Relaxed structures: AlSc2N3

Films of AlSc2N3 with (001) faces were cut to different thicknesses. Each has the bulk's composition, and bare surfaces. The in-plane lattice was held at the bulk's, and all atoms relaxed.

The (001) surface of AlSc2N3 (I4/mmm), 6.5 Å film, relaxed in r2SCAN (VASP):
6
Lattice="3.1193 0 0 0 3.1193 0 0 0 17.2483" pbc="T T F"
Sc 0 0 6.554
N 1.56 1.56 6.601
N 0 0 8.624
Al 1.56 1.56 8.624
N 1.56 1.56 10.648
Sc 0 0 10.694

The (001) surface of AlSc2N3 (I4/mmm), 13.1 Å film, relaxed in r2SCAN (VASP):
12
Lattice="3.1193 0 0 0 3.1193 0 0 0 23.786" pbc="T T F"
Sc 0 0 6.572
N 1.56 1.56 6.623
N 0 0 8.645
Al 1.56 1.56 8.64
N 1.56 1.56 10.706
Sc 0 0 10.754
Sc 1.56 1.56 13.032
N 0 0 13.08
Al 0 0 15.146
N 1.56 1.56 15.141
N 0 0 17.163
Sc 1.56 1.56 17.214

The (001) surface of AlSc2N3 (I4/mmm), 19.6 Å film, relaxed in r2SCAN (VASP):
18
Lattice="3.1193 0 0 0 3.1193 0 0 0 30.3237" pbc="T T F"
Sc 0 0 6.581
N 1.56 1.56 6.632
N 0 0 8.656
Al 1.56 1.56 8.651
N 1.56 1.56 10.718
Sc 0 0 10.766
Sc 1.56 1.56 13.048
N 0 0 13.097
Al 0 0 15.162
N 1.56 1.56 15.162
N 0 0 17.227
Sc 1.56 1.56 17.276
Sc 0 0 19.558
N 1.56 1.56 19.606
N 0 0 21.668
Al 1.56 1.56 21.673
Sc 0 0 23.743
N 1.56 1.56 23.692
